Relaxed structures from a DFT study of interstitial As in SiC (F-43m)

They can include metastable forms, forms that only their symmetry keeps from distorting, and reference structures, such as a clean host or a free molecule. Many lattices were held, and may come from another functional.

A supercell with the defect (1 As, 32 C and 32 Si atoms, charge +1, net moment 2 μB), relaxed in r2SCAN:
65
Lattice="0 8.7081 0 -8.7081 0 0 0 0 8.7081" pbc="T T T"
Si -4.327 8.702 0.016
Si -0.094 0.444 0.099
Si -6.353 6.346 0.183
C -0.974 6.946 0.979
C -7.544 1.22 1.146
C -3.337 1.171 1.094
C -5.42 3.265 1.093
C -1.089 3.263 1.094
C -7.531 5.29 1.128
C -3.304 5.386 1.092
C -5.395 7.616 1.129
C -1.171 8.287 1.177
Si -6.528 0.001 2.177
Si -8.697 2.23 2.233
Si -4.385 2.206 2.19
Si -6.473 4.289 2.217
Si -2.185 4.335 2.19
Si -8.596 6.319 2.239
Si -4.315 6.53 2.193
Si -2.311 0.22 2.316
C -7.633 7.599 3.236
C -5.443 1.084 3.271
C -1.089 1.171 3.342
C -7.595 3.27 3.295
C -3.277 3.263 3.282
C -5.422 5.444 3.271
C -1.087 5.386 3.309
C -3.256 7.635 3.261
Si -4.34 0.001 4.345
Si -6.52 2.185 4.345
Si -6.521 6.529 4.342
Si -2.188 6.53 4.32
Si -0.01 8.702 4.332
Si -2.185 2.206 4.39
Si -8.702 4.313 4.358
Si -4.353 4.357 4.358
C -7.617 1.106 5.401
C -3.266 1.084 5.448
C -5.434 3.263 5.44
C -1.088 3.265 5.426
C -7.607 5.41 5.407
C -3.266 5.444 5.427
C -5.408 7.615 5.413
C -1.124 7.616 5.4
Si -6.387 0.137 6.392
Si -0.178 6.345 6.358
Si -2.172 0.001 6.533
Si -8.7 2.213 6.484
Si -4.34 2.185 6.525
Si -6.518 4.347 6.523
Si -2.212 4.289 6.478
Si -4.337 6.529 6.526
C -1.141 1.22 7.55
C -1.123 5.29 7.536
C -5.395 1.106 7.622
C -7.593 3.25 7.598
C -3.29 3.27 7.6
C -5.402 5.41 7.612
C -3.231 7.6 7.638
As -7.691 7.613 7.696
Si -2.234 6.319 8.601
Si -6.479 2.213 8.705
Si -2.228 2.23 8.702
Si -8.686 4.306 8.691
Si -4.353 4.313 8.707

A supercell with the defect (1 As, 108 C and 108 Si atoms, charge +1, net moment 2 μB), relaxed in r2SCAN:
217
Lattice="0 13.0622 0 -13.0622 0 0 0 0 13.0622" pbc="T T T"
Si -8.69 0.001 0.002
Si -4.349 0.008 0.017
Si -6.528 2.184 0.001
Si -8.686 4.368 -0.001
Si -8.665 8.665 0.004
Si -6.524 10.882 0.002
Si -0.105 0.455 0.104
Si -10.707 10.69 0.187
C -0.985 11.302 0.984
C -7.616 1.092 1.092
C -11.904 1.238 1.149
C -3.356 1.196 1.098
C -9.765 3.3 1.095
C -5.475 3.301 1.09
C -1.098 3.285 1.097
C -11.967 5.442 1.091
C -7.612 5.443 1.091
C -3.277 5.444 1.091
C -9.754 7.574 1.092
C -5.461 7.596 1.092
C -1.091 7.604 1.09
C -11.883 9.626 1.134
C -3.319 9.729 1.088
C -7.609 9.789 1.094
C -9.75 11.968 1.134
C -5.44 11.976 1.09
C -1.187 12.646 1.186
Si -10.887 0.006 2.181
Si -6.526 0.006 2.183
Si -8.703 2.184 2.181
Si -4.413 2.242 2.193
Si 0.001 2.259 2.242
Si -10.869 4.371 2.189
Si -6.545 4.367 2.185
Si -2.192 4.369 2.191
Si -13.059 6.52 2.188
Si -8.682 6.513 2.187
Si -4.364 6.525 2.184
Si -10.823 8.604 2.225
Si -6.523 8.701 2.185
Si -2.186 8.68 2.185
Si -12.954 10.665 2.244
Si -8.667 10.877 2.216
Si -4.351 10.886 2.167
Si -2.331 0.237 2.329
C -11.995 11.956 3.238
C -9.797 1.09 3.268
C -5.453 1.102 3.275
C -11.96 3.31 3.301
C -7.621 3.268 3.273
C -3.285 3.291 3.284
C -9.781 5.444 3.278
C -5.453 5.445 3.274
C -1.092 5.444 3.276
C -11.964 7.58 3.298
C -7.612 7.619 3.273
C -3.274 7.605 3.273
C -1.089 9.729 3.318
C -9.781 9.78 3.277
C -5.435 9.799 3.266
C -7.601 11.977 3.283
C -3.276 11.992 3.274
C -1.1 1.196 3.355
Si -0.019 0.008 4.347
Si -2.169 10.886 4.349
Si -8.704 0.003 4.357
Si -4.373 0.01 4.371
Si -10.881 2.185 4.361
Si -6.538 2.183 4.363
Si -2.194 2.242 4.412
Si -8.702 4.353 4.362
Si -4.369 4.368 4.368
Si 0.001 4.376 4.379
Si -10.872 6.514 4.376
Si -6.531 6.533 4.361
Si -2.185 6.525 4.363
Si -13.058 8.664 4.392
Si -8.694 8.701 4.367
Si -4.354 8.706 4.353
Si -10.88 10.878 4.354
Si -6.52 10.884 4.36
C -11.975 1.087 5.435
C -7.621 1.09 5.445
C -9.791 3.267 5.446
C -5.45 3.269 5.449
C -7.618 5.444 5.446
C -9.787 7.617 5.448
C -5.445 7.623 5.443
C -11.971 9.79 5.444
C -7.613 9.797 5.444
C -3.267 9.799 5.433
C -9.797 11.972 5.437
C -5.446 11.976 5.445
C -1.091 11.976 5.439
C -3.277 1.102 5.452
C -1.091 3.301 5.474
C -11.966 5.444 5.456
C -3.275 5.445 5.452
C -1.093 7.596 5.46
Si -10.885 0.002 6.522
Si -6.528 0.003 6.527
Si -2.185 0.006 6.525
Si -8.703 2.181 6.528
Si -4.364 2.183 6.537
Si -0.002 2.184 6.526
Si -10.878 4.358 6.527
Si -6.534 4.357 6.532
Si -2.186 4.367 6.543
Si -8.702 6.531 6.533
Si -4.363 6.533 6.529
Si 0 6.518 6.532
Si -10.876 8.704 6.528
Si -6.531 8.708 6.53
Si -2.186 8.701 6.522
Si -8.703 10.884 6.525
Si -4.362 10.884 6.519
Si -0.003 10.882 6.523
C -9.792 1.09 7.611
C -5.447 1.09 7.62
C -1.093 1.092 7.615
C -11.972 3.278 7.601
C -7.619 3.265 7.617
C -3.274 3.268 7.62
C -9.79 5.442 7.616
C -5.448 5.444 7.617
C -1.092 5.443 7.61
C -11.965 7.603 7.6
C -7.618 7.621 7.617
C -3.274 7.619 7.611
C -9.792 9.797 7.616
C -5.445 9.797 7.612
C -1.095 9.789 7.608
C -11.975 11.973 7.614
C -7.607 11.972 7.606
C -3.284 11.977 7.6
Si -8.678 0.004 8.677
Si -4.358 0.003 8.703
Si -0.003 0.001 8.689
Si -10.876 2.208 8.67
Si -6.529 2.181 8.702
Si -2.182 2.184 8.701
Si -8.701 4.358 8.699
Si -4.363 4.353 8.701
Si 0 4.368 8.684
Si -10.877 6.527 8.698
Si -6.534 6.531 8.701
Si -2.189 6.513 8.681
Si -8.704 8.708 8.702
Si -4.368 8.701 8.693
Si -0.005 8.665 8.664
Si -10.885 10.883 8.691
Si -6.526 10.884 8.702
Si -2.218 10.877 8.666
C -1.136 11.968 9.749
C -11.976 1.135 9.752
C -7.612 1.09 9.791
C -3.269 1.09 9.796
C -9.787 3.27 9.786
C -5.448 3.267 9.79
C -1.096 3.3 9.764
C -11.966 5.439 9.78
C -7.617 5.442 9.788
C -3.279 5.444 9.78
C -9.789 7.616 9.788
C -5.449 7.617 9.786
C -1.093 7.574 9.753
C -11.973 9.748 9.75
C -7.617 9.797 9.791
C -3.278 9.78 9.78
C -9.763 11.974 9.762
C -5.439 11.972 9.796
Si -10.74 0.155 10.738
Si -0.189 10.69 10.706
Si 0 2.248 10.837
Si -2.226 8.604 10.821
Si -6.524 0.002 10.883
Si -2.182 0.006 10.886
Si -8.672 2.208 10.875
Si -4.363 2.185 10.879
Si -10.871 4.365 10.87
Si -6.528 4.358 10.877
Si -2.19 4.371 10.868
Si -13.061 6.512 10.864
Si -8.699 6.527 10.876
Si -4.377 6.514 10.871
Si -10.88 8.684 10.879
Si -6.529 8.704 10.875
Si -8.692 10.883 10.884
Si -4.356 10.878 10.879
C -1.15 1.238 11.903
C -1.135 9.626 11.881
C -9.753 1.135 11.975
C -5.436 1.087 11.974
C -11.964 3.288 11.962
C -7.602 3.278 11.97
C -3.302 3.31 11.958
C -9.781 5.439 11.965
C -5.458 5.444 11.965
C -1.092 5.442 11.966
C -11.958 7.587 11.957
C -7.601 7.603 11.964
C -3.299 7.58 11.962
C -9.752 9.748 11.972
C -5.445 9.79 11.97
As -12.048 11.97 12.047
C -7.615 11.973 11.974
C -3.239 11.956 11.994
Si -13.047 8.643 13.045
Si -2.245 10.665 12.953
Si -10.838 2.248 13.061
Si -2.244 2.259 13.06
Si -4.38 4.376 13.06
Si 0.001 4.366 13.06
Si -10.866 6.512 13.06
Si -6.533 6.518 13.061
Si -2.189 6.52 13.058
Si -4.393 8.664 13.057

A supercell with the defect (1 As, 32 C and 32 Si atoms, charge +1, net moment 2 μB), relaxed in HSE06 with r2SCAN's correction to the forces for the k-mesh:
65
Lattice="0 8.6873 0 -8.6873 0 0 0 0 8.6873" pbc="T T T"
Si -4.322 8.685 0.012
Si -0.102 0.452 0.098
Si -6.342 6.333 0.181
C -0.962 6.935 0.958
C -7.533 1.221 1.144
C -3.337 1.17 1.09
C -5.414 3.261 1.088
C -1.093 3.257 1.089
C -7.519 5.277 1.123
C -3.301 5.379 1.087
C -5.389 7.601 1.125
C -1.179 8.265 1.175
Si -6.517 0.006 2.168
Si -8.683 2.229 2.225
Si -4.38 2.205 2.182
Si -6.462 4.281 2.21
Si -2.184 4.33 2.18
Si -8.577 6.309 2.23
Si -4.31 6.519 2.185
Si -2.315 0.224 2.311
C -7.621 7.584 3.226
C -5.437 1.084 3.263
C -1.094 1.17 3.333
C -7.585 3.264 3.286
C -3.275 3.259 3.272
C -5.417 5.434 3.261
C -1.091 5.379 3.297
C -3.258 7.619 3.254
Si -4.336 0.006 4.332
Si -6.511 2.184 4.332
Si -8.686 4.308 4.343
Si -4.348 4.351 4.344
Si -6.511 6.519 4.328
Si -2.189 6.519 4.306
Si -0.016 8.685 4.318
Si -2.186 2.205 4.376
C -7.607 1.105 5.386
C -3.267 1.084 5.433
C -5.429 3.257 5.425
C -1.092 3.261 5.41
C -7.596 5.4 5.391
C -3.265 5.434 5.413
C -5.403 7.599 5.399
C -1.129 7.601 5.385
Si -0.185 6.332 6.337
Si -6.378 0.14 6.374
Si -2.172 0.006 6.513
Si -8.684 2.212 6.464
Si -4.336 2.184 6.507
Si -6.508 4.341 6.504
Si -2.214 4.281 6.458
Si -4.332 6.519 6.507
C -1.148 1.221 7.529
C -1.128 5.276 7.515
C -5.39 1.105 7.603
C -7.582 3.244 7.578
C -3.29 3.264 7.581
C -5.395 5.4 7.591
C -3.23 7.584 7.617
As -7.683 7.597 7.679
Si -2.234 6.309 8.573
Si -6.468 2.212 8.68
Si -2.229 2.229 8.679
Si -8.671 4.3 8.667
Si -4.347 4.308 8.682
